Relaxed structures: Pt2NiAl3

In Pt2NiAl3, every Al atom was replaced by Si, Ti, Ge or Ru. Each began in the structure of Pt2NiAl3, and the atoms and the lattice relaxed within its symmetry.

Pt2NiAl3 (R3m), relaxed in PBEsol:
{"group": "R3m", "cell": {"a": 4.034, "c": 20.876}, "sites": [["Al", "3a", 0, 0, 0.3828], ["Al", "3a", 0, 0, 0.6214], ["Al", "3a", 0, 0, 0.8744], ["Ni", "3a", 0, 0, 0.1203], ["Pt", "3a", 0, 0, 0.5018], ["Pt", "3a", 0, 0, 0.9993]]}

Pt2NiAl3 (R3m), relaxed in r2SCAN+rVV10:
{"group": "R3m", "cell": {"a": 4.036, "c": 20.826}, "sites": [["Al", "3a", 0, 0, 0.1251], ["Al", "3a", 0, 0, 0.3785], ["Al", "3a", 0, 0, 0.618], ["Ni", "3a", 0, 0, 0.8795], ["Pt", "3a", 0, 0, 0.0005], ["Pt", "3a", 0, 0, 0.4984]]}

Pt2NiAl3 (R3m), relaxed in HSE06:
{"group": "R3m", "cell": {"a": 4.008, "c": 21.254}, "sites": [["Al", "3a", 0, 0, 0.1246], ["Al", "3a", 0, 0, 0.3798], ["Al", "3a", 0, 0, 0.6153], ["Ni", "3a", 0, 0, 0.8817], ["Pt", "3a", 0, 0, 0.0013], ["Pt", "3a", 0, 0, 0.4973]]}

Pt2NiSi3 (R3m), relaxed in PBEsol:
{"group": "R3m", "cell": {"a": 3.772, "c": 22.224}, "sites": [["Ni", "3a", 0, 0, 0.1063], ["Pt", "3a", 0, 0, 0.5082], ["Pt", "3a", 0, 0, 0.9929], ["Si", "3a", 0, 0, 0.396], ["Si", "3a", 0, 0, 0.6172], ["Si", "3a", 0, 0, 0.8795]]}

Pt2NiSi3 (R3m), relaxed in r2SCAN+rVV10:
{"group": "R3m", "cell": {"a": 3.767, "c": 22.305}, "sites": [["Ni", "3a", 0, 0, 0.8942], ["Pt", "3a", 0, 0, 0.0074], ["Pt", "3a", 0, 0, 0.4917], ["Si", "3a", 0, 0, 0.12], ["Si", "3a", 0, 0, 0.3833], ["Si", "3a", 0, 0, 0.6034]]}

Pt2NiSi3 (R3m), relaxed in HSE06:
{"group": "R3m", "cell": {"a": 3.753, "c": 22.45}, "sites": [["Ni", "3a", 0, 0, 0.1055], ["Pt", "3a", 0, 0, 0.5087], ["Pt", "3a", 0, 0, 0.9922], ["Si", "3a", 0, 0, 0.3968], ["Si", "3a", 0, 0, 0.6166], ["Si", "3a", 0, 0, 0.8802]]}

Pt2NiTi3 (R3m), unstable to distortion according to a learned potential, relaxed in PBEsol:
{"group": "R3m", "cell": {"a": 4.138, "c": 21.109}, "sites": [["Ni", "3a", 0, 0, 0.883], ["Pt", "3a", 0, 0, 0.0041], ["Pt", "3a", 0, 0, 0.4914], ["Ti", "3a", 0, 0, 0.135], ["Ti", "3a", 0, 0, 0.3746], ["Ti", "3a", 0, 0, 0.6119]]}

Pt2NiTi3 (R3m), unstable to distortion according to a learned potential, relaxed in r2SCAN+rVV10:
{"group": "R3m", "cell": {"a": 4.146, "c": 21.232}, "sites": [["Ni", "3a", 0, 0, 0.1168], ["Pt", "3a", 0, 0, 0.5084], ["Pt", "3a", 0, 0, 0.9961], ["Ti", "3a", 0, 0, 0.388], ["Ti", "3a", 0, 0, 0.6252], ["Ti", "3a", 0, 0, 0.8655]]}

Pt2NiTi3 (R3m), unstable to distortion according to a learned potential, relaxed in HSE06:
{"group": "R3m", "cell": {"a": 4.106, "c": 21.764}, "sites": [["Ni", "3a", 0, 0, 0.112], ["Pt", "3a", 0, 0, 0.509], ["Pt", "3a", 0, 0, 0.9951], ["Ti", "3a", 0, 0, 0.3889], ["Ti", "3a", 0, 0, 0.6253], ["Ti", "3a", 0, 0, 0.8697]]}

Pt2NiGe3 (R3m), relaxed in PBEsol:
{"group": "R3m", "cell": {"a": 4.003, "c": 21.788}, "sites": [["Ge", "3a", 0, 0, 0.1282], ["Ge", "3a", 0, 0, 0.378], ["Ge", "3a", 0, 0, 0.6098], ["Ni", "3a", 0, 0, 0.8864], ["Pt", "3a", 0, 0, 0.0027], ["Pt", "3a", 0, 0, 0.4949]]}

Pt2NiGe3 (R3m), relaxed in r2SCAN+rVV10:
{"group": "R3m", "cell": {"a": 3.921, "c": 22.613}, "sites": [["Ge", "3a", 0, 0, 0.3942], ["Ge", "3a", 0, 0, 0.6194], ["Ge", "3a", 0, 0, 0.8747], ["Ni", "3a", 0, 0, 0.1094], ["Pt", "3a", 0, 0, 0.5055], ["Pt", "3a", 0, 0, 0.9968]]}

Pt2NiGe3 (R3m), relaxed in HSE06:
{"group": "R3m", "cell": {"a": 3.92, "c": 22.742}, "sites": [["Ge", "3a", 0, 0, 0.1255], ["Ge", "3a", 0, 0, 0.3806], ["Ge", "3a", 0, 0, 0.6054], ["Ni", "3a", 0, 0, 0.8908], ["Pt", "3a", 0, 0, 0.0038], ["Pt", "3a", 0, 0, 0.4939]]}

Pt2NiRu3 (R3m), unstable to distortion according to a learned potential, relaxed in PBEsol:
{"group": "R3m", "cell": {"a": 3.757, "c": 23.612}, "sites": [["Ni", "3a", 0, 0, 0.1103], ["Pt", "3a", 0, 0, 0.0038], ["Pt", "3a", 0, 0, 0.4965], ["Ru", "3a", 0, 0, 0.39], ["Ru", "3a", 0, 0, 0.6049], ["Ru", "3a", 0, 0, 0.8945]]}

Pt2NiRu3 (R3m), unstable to distortion according to a learned potential, relaxed in r2SCAN+rVV10:
{"group": "R3m", "cell": {"a": 3.759, "c": 23.705}, "sites": [["Ni", "3a", 0, 0, 0.1104], ["Pt", "3a", 0, 0, 0.0037], ["Pt", "3a", 0, 0, 0.4963], ["Ru", "3a", 0, 0, 0.3902], ["Ru", "3a", 0, 0, 0.6047], ["Ru", "3a", 0, 0, 0.8947]]}

Pt2NiRu3 (R3m), unstable to distortion according to a learned potential, relaxed in HSE06:
{"group": "R3m", "cell": {"a": 3.75, "c": 23.704}, "sites": [["Ni", "3a", 0, 0, 0.1106], ["Pt", "3a", 0, 0, 0.0037], ["Pt", "3a", 0, 0, 0.4966], ["Ru", "3a", 0, 0, 0.3896], ["Ru", "3a", 0, 0, 0.6041], ["Ru", "3a", 0, 0, 0.8954]]}

Pt2NiRu3 (R3m), held on the lattice of Pt2NiAl3, relaxed in r2SCAN:
{"group": "R3m", "cell": {"a": 4.047, "c": 20.87}, "sites": [["Ni", "3a", 0, 0, 0.125], ["Pt", "3a", 0, 0, 0.0076], ["Pt", "3a", 0, 0, 0.4921], ["Ru", "3a", 0, 0, 0.3758], ["Ru", "3a", 0, 0, 0.6105], ["Ru", "3a", 0, 0, 0.889]]}

Pt2NiRu3 (R3m), held on the lattice of Pt2NiAl3, relaxed in PBEsol:
{"group": "R3m", "cell": {"a": 4.034, "c": 20.876}, "sites": [["Ni", "3a", 0, 0, 0.8759], ["Pt", "3a", 0, 0, 0.5072], ["Pt", "3a", 0, 0, 0.9929], ["Ru", "3a", 0, 0, 0.1116], ["Ru", "3a", 0, 0, 0.389], ["Ru", "3a", 0, 0, 0.6234]]}

Pt2NiRu3 (R3m), held on the lattice of Pt2NiAl3, relaxed in r2SCAN+rVV10:
{"group": "R3m", "cell": {"a": 4.036, "c": 20.828}, "sites": [["Ni", "3a", 0, 0, 0.1249], ["Pt", "3a", 0, 0, 0.0075], ["Pt", "3a", 0, 0, 0.4922], ["Ru", "3a", 0, 0, 0.3759], ["Ru", "3a", 0, 0, 0.6107], ["Ru", "3a", 0, 0, 0.8887]]}

Pt2NiRu3 (R3m), held on the lattice of Pt2NiAl3, relaxed in HSE06:
{"group": "R3m", "cell": {"a": 4.008, "c": 21.254}, "sites": [["Ni", "3a", 0, 0, 0.1214], ["Pt", "3a", 0, 0, 0.0074], ["Pt", "3a", 0, 0, 0.4929], ["Ru", "3a", 0, 0, 0.3777], ["Ru", "3a", 0, 0, 0.6087], ["Ru", "3a", 0, 0, 0.8919]]}
